Relaxed structures: Ti5Si

In Ti5Si, every Ti atom was replaced by Zr, Hf or Ta. Each began in the structure of Ti5Si, and the atoms and the lattice relaxed within its symmetry.

Ti5Si (R32), relaxed in r2SCAN+D3(BJ)-ATM (our DFT code):
{"group": "R32", "cell": {"a": 5.007, "c": 13.223}, "sites": [["Si", "3b", 0, 0, 0.5], ["Ti", "6c", 0, 0, 0.1512], ["Ti", "9d", 0, 0.6045, 0]]}

Ti5Si (R32), relaxed in OFR2 (VASP):
{"group": "R32", "cell": {"a": 5.007, "c": 13.219}, "sites": [["Si", "3b", 0, 0, 0.5], ["Ti", "6c", 0, 0, 0.1515], ["Ti", "9d", 0, 0.6052, 0]]}

Ti5Si (R32), relaxed in HSE06 (our DFT code):
{"group": "R32", "cell": {"a": 5.03, "c": 13.208}, "sites": [["Si", "3b", 0, 0, 0.5], ["Ti", "6c", 0, 0, 0.1518], ["Ti", "9d", 0, 0.6034, 0]]}

Ti5Si (R32), relaxed in vdW-DF2 (SIESTA):
{"group": "R32", "cell": {"a": 5.129, "c": 13.478}, "sites": [["Si", "3b", 0, 0, 0.5], ["Ti", "6c", 0, 0, 0.1509], ["Ti", "9d", 0, 0.6053, 0]]}

Zr5Si (R32), unstable to distortion according to a learned potential, relaxed in r2SCAN (our DFT code):
{"group": "R32", "cell": {"a": 5.569, "c": 14.349}, "sites": [["Si", "3b", 0, 0, 0.5], ["Zr", "6c", 0, 0, 0.1497], ["Zr", "9d", 0, 0.5998, 0]]}

Zr5Si (R32), unstable to distortion according to a learned potential, relaxed in PBEsol (our DFT code):
{"group": "R32", "cell": {"a": 5.485, "c": 14.246}, "sites": [["Si", "3b", 0, 0, 0.5], ["Zr", "6c", 0, 0, 0.1494], ["Zr", "9d", 0, 0.5998, 0]]}

Zr5Si (R32), unstable to distortion according to a learned potential, relaxed in r2SCAN+D3(BJ)-ATM (our DFT code):
{"group": "R32", "cell": {"a": 5.542, "c": 14.31}, "sites": [["Si", "3b", 0, 0, 0.5], ["Zr", "6c", 0, 0, 0.1499], ["Zr", "9d", 0, 0.6004, 0]]}

Zr5Si (R32), unstable to distortion according to a learned potential, relaxed in OFR2 (VASP):
{"group": "R32", "cell": {"a": 5.526, "c": 14.292}, "sites": [["Si", "3b", 0, 0, 0.5], ["Zr", "6c", 0, 0, 0.1499], ["Zr", "9d", 0, 0.6005, 0]]}

Zr5Si (R32), unstable to distortion according to a learned potential, relaxed in HSE06 (our DFT code):
{"group": "R32", "cell": {"a": 5.58, "c": 14.288}, "sites": [["Si", "3b", 0, 0, 0.5], ["Zr", "6c", 0, 0, 0.1503], ["Zr", "9d", 0, 0.6005, 0]]}

Zr5Si (R32), unstable to distortion according to a learned potential, relaxed in vdW-DF2 (SIESTA):
{"group": "R32", "cell": {"a": 5.709, "c": 14.549}, "sites": [["Si", "3b", 0, 0, 0.5], ["Zr", "6c", 0, 0, 0.1495], ["Zr", "9d", 0, 0.6016, 0]]}

Hf5Si (R32), unstable to distortion according to a learned potential, relaxed in r2SCAN (our DFT code):
{"group": "R32", "cell": {"a": 5.511, "c": 14.065}, "sites": [["Hf", "6c", 0, 0, 0.1507], ["Hf", "9d", 0, 0.6031, 0], ["Si", "3b", 0, 0, 0.5]]}

Hf5Si (R32), unstable to distortion according to a learned potential, relaxed in PBEsol (our DFT code):
{"group": "R32", "cell": {"a": 5.454, "c": 13.999}, "sites": [["Hf", "6c", 0, 0, 0.1515], ["Hf", "9d", 0, 0.6058, 0], ["Si", "3b", 0, 0, 0.5]]}

Hf5Si (R32), unstable to distortion according to a learned potential, relaxed in r2SCAN+D3(BJ)-ATM (our DFT code):
{"group": "R32", "cell": {"a": 5.49, "c": 14.034}, "sites": [["Hf", "6c", 0, 0, 0.1509], ["Hf", "9d", 0, 0.6038, 0], ["Si", "3b", 0, 0, 0.5]]}

Hf5Si (R32), unstable to distortion according to a learned potential, relaxed in OFR2 (VASP):
{"group": "R32", "cell": {"a": 5.462, "c": 14.013}, "sites": [["Hf", "6c", 0, 0, 0.1516], ["Hf", "9d", 0, 0.6055, 0], ["Si", "3b", 0, 0, 0.5]]}

Hf5Si (R32), unstable to distortion according to a learned potential, relaxed in HSE06 (our DFT code):
{"group": "R32", "cell": {"a": 5.549, "c": 14.085}, "sites": [["Hf", "6c", 0, 0, 0.1508], ["Hf", "9d", 0, 0.602, 0], ["Si", "3b", 0, 0, 0.5]]}

Hf5Si (R32), unstable to distortion according to a learned potential, relaxed in vdW-DF2 (SIESTA):
{"group": "R32", "cell": {"a": 5.623, "c": 14.25}, "sites": [["Hf", "6c", 0, 0, 0.1515], ["Hf", "9d", 0, 0.6061, 0], ["Si", "3b", 0, 0, 0.5]]}

Ta5Si (R-3m), unstable to distortion according to a learned potential, relaxed in r2SCAN (our DFT code):
{"group": "R-3m", "cell": {"a": 5.378, "c": 12.701}, "sites": [["Si", "3b", 0, 0, 0.5], ["Ta", "6c", 0, 0, 0.1257], ["Ta", "9e", 0, 0.5, 0]]}

Ta5Si (R-3m), unstable to distortion according to a learned potential, relaxed in r2SCAN+D3(BJ)-ATM (our DFT code):
{"group": "R-3m", "cell": {"a": 5.362, "c": 12.677}, "sites": [["Si", "3b", 0, 0, 0.5], ["Ta", "6c", 0, 0, 0.1258], ["Ta", "9e", 0, 0.5, 0]]}

Ta5Si (R-3m), unstable to distortion according to a learned potential, relaxed in OFR2 (VASP):
{"group": "R-3m", "cell": {"a": 5.341, "c": 12.705}, "sites": [["Si", "3b", 0, 0, 0.5], ["Ta", "6c", 0, 0, 0.126], ["Ta", "9e", 0, 0.5, 0]]}

Ta5Si (R-3m), unstable to distortion according to a learned potential, relaxed in HSE06 (our DFT code):
{"group": "R-3m", "cell": {"a": 5.448, "c": 12.465}, "sites": [["Si", "3b", 0, 0, 0.5], ["Ta", "6c", 0, 0, 0.1235], ["Ta", "9e", 0, 0.5, 0]]}

Ta5Si (R-3m), unstable to distortion according to a learned potential, relaxed in vdW-DF2 (SIESTA):
{"group": "R-3m", "cell": {"a": 5.501, "c": 12.856}, "sites": [["Si", "3b", 0, 0, 0.5], ["Ta", "6c", 0, 0, 0.1256], ["Ta", "9e", 0, 0.5, 0]]}

Zr5Si (R32), held on the lattice of Ti5Si, relaxed in r2SCAN (our DFT code):
{"group": "R32", "cell": {"a": 5.033, "c": 13.268}, "sites": [["Si", "3b", 0, 0, 0.5], ["Zr", "6c", 0, 0, 0.1472], ["Zr", "9d", 0, 0.6018, 0]]}

Zr5Si (R32), held on the lattice of Ti5Si, relaxed in PBEsol (our DFT code):
{"group": "R32", "cell": {"a": 4.979, "c": 13.197}, "sites": [["Si", "3b", 0, 0, 0.5], ["Zr", "6c", 0, 0, 0.1469], ["Zr", "9d", 0, 0.6027, 0]]}

Zr5Si (R32), held on the lattice of Ti5Si, relaxed in r2SCAN+D3(BJ)-ATM (our DFT code):
{"group": "R32", "cell": {"a": 5.007, "c": 13.223}, "sites": [["Si", "3b", 0, 0, 0.5], ["Zr", "6c", 0, 0, 0.1473], ["Zr", "9d", 0, 0.6023, 0]]}

Zr5Si (R32), held on the lattice of Ti5Si, relaxed in OFR2 (VASP):
{"group": "R32", "cell": {"a": 5.007, "c": 13.22}, "sites": [["Si", "3b", 0, 0, 0.5], ["Zr", "6c", 0, 0, 0.1472], ["Zr", "9d", 0, 0.6025, 0]]}

Zr5Si (R32), held on the lattice of Ti5Si, relaxed in HSE06 (our DFT code):
{"group": "R32", "cell": {"a": 5.031, "c": 13.207}, "sites": [["Si", "3b", 0, 0, 0.5], ["Zr", "6c", 0, 0, 0.1476], ["Zr", "9d", 0, 0.6014, 0]]}

Zr5Si (R32), held on the lattice of Ti5Si, relaxed in vdW-DF2 (SIESTA):
{"group": "R32", "cell": {"a": 5.129, "c": 13.476}, "sites": [["Si", "3b", 0, 0, 0.5], ["Zr", "6c", 0, 0, 0.1477], ["Zr", "9d", 0, 0.6048, 0]]}
